Monoclinic SrCoNiP2 from first principles

SrCoNiP2 was built from SrCoNiP2 (I-4m2) by rearranging the Co and Ni atoms into a pattern of space group C2.

Method
r2SCAN: meta-GGA DFT (VASP), gave the structure
PBEsol: plane-wave DFT (VASP), relaxed for itself

Computing times, on virtual CPUs of a shared Intel Xeon server
Method | k-points | One run
r2SCAN (VASP) | 7×7×7 | not given
PBEsol (VASP) | 7×7×7 | not given
SCAN+rVV10 (VASP) | 7×7×7 | not given
PBEsol+DMFT (w2dynamics) | 8×6×8 | 33 min on 16 CPUs
One run is the wall time to compute the 15-atom cell from scratch, at fixed geometry with those k-points, plus any analysis of its bands, orbitals and charges, which differs between methods. DMFT's k-points and times are for primitive cells, which can have fewer atoms, and one run covers its bands and all the iterations of its loop.

r2SCAN tends to overstate a metal's moments. The formation energy's elemental references include orthorhombic P. Bulk SrCoNiP2 (C2 order) was computed with parallel spins. At its relaxed geometry under PBEsol, one antiparallel start ends within 15 meV per magnetic atom, so the true order is left open. That test may not hold for r2SCAN, which finds much larger moments.

Structure
The crystal is monoclinic (C2). Its primitive cell in extended XYZ format, in Å:
15
Lattice="-3.8324 -3.8324 -0.0017 1.9175 1.9175 5.7095 -3.7909 7.6233 0.0009" pbc="T T T"
P 0.033 3.8 3.976
P -0.002 0.031 3.967
P -3.82 3.795 4.023
P -1.946 -1.913 1.741
P -5.71 1.905 1.685
P -1.882 1.885 1.734
Co -1.91 -0.005 2.854
Co -5.697 3.782 2.854
Co -0.001 1.919 2.855
Ni -1.903 3.82 2.855
Ni -3.79 5.707 2.855
Ni -3.814 1.899 2.854
Sr -7.622 3.789 -0.001
Sr -3.805 3.805 0
Sr -3.821 -0.012 -0.001

Properties
Property | r2SCAN | PBEsol
Formation energy (eV/atom) | −0.865 | −0.868
Spin moment per atom (μB) | 0.24 | 0.07
Volume per atom (Å³) | 16.65 | 16.08

It has no band gap in r2SCAN, and the states at the Fermi level are mainly Co d and Ni d. Dynamical mean-field theory (PBEsol+DMFT in w2dynamics; U = 7.3 eV and J = 0.88 eV on Co d; U = 8.5 eV and J = 0.93 eV on Ni d; a static U of 2 eV on P p) describes the paramagnet at 600 K. Such results depend on U and J, and some true Mott insulators stay metals. The paramagnet is a Fermi liquid. It has a mass enhancement of 1.3 and no large unscreened d moment.

Stability
At 0 K, the machine-learned potential MACE-MPA-0 finds no imaginary vibration in a supercell of 60 atoms.